Computed properties of Sr2HfZrO6 (P4/mcc)

This crystal was derived from Sr2HfZrO6 (I4/m; itself made from SrZrO3 by substitution) by rearranging the Zr and Hf atoms into a pattern of space group P4/mcc.

How was it computed?
Structure relaxed by PBEsol in our DFT code. Also run on that structure: the hybrid PBE0 (VASP). Relaxed separately: the machine-learned potential MACE-MPA-0.

Computing times, on virtual CPUs of a shared Intel Xeon (Granite Rapids) server
Method | k-points | One run
PBEsol (our DFT code) | 4×4×3 | 32 s on 1 CPU
r2SCAN+rVV10 (our DFT code) | 4×4×3 | 1.8 min on 2 CPUs
PBE0 (VASP) | 2×2×1 | not given
MACE-MPA-0 | n/a | under 1 s on 1 CPU
One run is the wall time to compute the 20-atom cell from scratch, at fixed geometry with those k-points, plus any analysis of its bands, orbitals and charges, which differs between methods.

Where are the atoms?
data_Sr2HfZrO6
_symmetry_space_group_name_H-M 'P4/mcc'
_symmetry_Int_Tables_number 124
_cell_length_a 5.726
_cell_length_b 5.726
_cell_length_c 8.297
_cell_angle_alpha 90
_cell_angle_beta 90
_cell_angle_gamma 90
loop_
_atom_site_label
_atom_site_fract_x
_atom_site_fract_y
_atom_site_fract_z
O1 0.1901 0.3082 0
O2 0.5 0.5 0.25
O3 0 0 0.25
Sr1 0 0.5 0.25
Zr1 0.5 0.5 0
Hf1 0 0 0

Sr has 8 O at 2.59 to 2.86 Å; Hf has 6 O at 2.07 Å; Zr has 6 O at 2.07 to 2.09 Å.

What does the calculation predict?
Band gap (eV): PBEsol gives 3.88, PBE0 gives 6.20
Formation energy (eV/atom): PBEsol gives −3.393, MACE-MPA-0 gives −3.471
Volume per atom (Å³): PBEsol gives 13.60, MACE-MPA-0 gives 14.18
Harmonic-mean electron mass (m_e): PBEsol gives 0.677

In PBEsol the gap is nearly direct in this ordered cell; the valence edge is mainly O p; the conduction edge is mainly Zr d and Hf d.

What is known of its stability?
At 0 K, PBEsol finds it unstable, with imaginary vibration at the zone centre (down to 84i cm⁻¹).